Orthorhombic SrZn2Al5 from first principles

The starting structure is a calculated one from the Alexandria database (agm002198142).

Our DFT code relaxed the cell in r2SCAN, with our DFT code's soft PAW datasets, plane waves to 500 eV, Gaussian smearing of 0.1 eV. A copy was also relaxed with PBEsol (our DFT code) and the machine-learned potential MACE-MPA-0.

Computing times, on virtual CPUs of a shared AMD EPYC server
Method | k-points | One run
r2SCAN (our DFT code) | 9×9×9 | 91 s on 1 CPU
r2SCAN (GPAW) | 9×9×9 | not given
PBEsol (our DFT code) | 9×9×9 | 55 s on 1 CPU
r2SCAN+SOC (our DFT code) | 9×9×9 | 90 s on 2 CPUs
MS-B86bl (VASP) | 9×9×9 | not given
HSE06 (our DFT code) | 9×9×9 | 96 s on 12 CPUs
MACE-MPA-0 | n/a | under 1 s on 1 CPU
One run is the wall time to compute the 8-atom cell from scratch, at fixed geometry with those k-points, plus any analysis of its bands, orbitals and charges, which differs between methods.

The density of states is a broadened average over interpolated bands, and can be 20% or more from the value at the Fermi level itself.

Property | r2SCAN | PBEsol | MACE-MPA-0
Formation energy (eV/atom) | −0.176 | −0.152 | −0.156
Volume per atom (Å³) | 19.10 | 18.86 | 19.23
Bulk modulus (GPa) | n/a | 65 | 61
Density of states at E_F (states/eV per atom) | 0.23 | 0.28 | n/a
Shear modulus (GPa) | n/a | 40 | 34
Debye temperature from elasticity (K) | n/a | 399 | 369
Highest phonon at Γ (cm⁻¹) | n/a | 363 | 305

It has no band gap in r2SCAN. It has none in HSE06 either.

At 0 K, PBEsol finds no imaginary vibration at the zone centre.

The crystal is orthorhombic (Immm). Its primitive cell in JSON:
{"lattice_angstrom": [[-2.0945, 3.6499, 4.9969], [2.0945, -3.6499, 4.9969], [2.0945, 3.6499, -4.9969]], "species": ["Al", "Al", "Al", "Al", "Al", "Zn", "Zn", "Sr"], "fractional": [[0.5, 0.0, 0.5], [0.5412, 0.3583, 0.1829], [0.4588, 0.6417, 0.8171], [0.1754, 0.3583, 0.8171], [0.8246, 0.6417, 0.1829], [0.2471, 0.7471, 0.5], [0.7529, 0.2529, 0.5], [0.0, 0.0, 0.0]]}